Relaxed structures: Co3Pd3In2Bi2

In Co3Pd3In2Bi2, every Bi atom was replaced by Sn or Sb. Each began in the structure of Co3Pd3In2Bi2, and the atoms and the lattice relaxed within its symmetry.

Co3Pd3In2Sn2 (Pmm2), held on the lattice of Co3Pd3In2Bi2, spin-polarized, relaxed in PBEsol:
{"group": "Pmm2", "cell": {"a": 4.385, "b": 5.299, "c": 7.612}, "sites": [["Co", "1d", 0.5, 0.5, 0.5029], ["Co", "2g", 0, 0.254, 0.6593], ["In", "1a", 0, 0, 0.9817], ["In", "1c", 0.5, 0, 0.5142], ["Pd", "1b", 0, 0.5, 0.9983], ["Pd", "2h", 0.5, 0.25, 0.1755], ["Sn", "1b", 0, 0.5, 0.347], ["Sn", "1d", 0.5, 0.5, 0.8197]]}
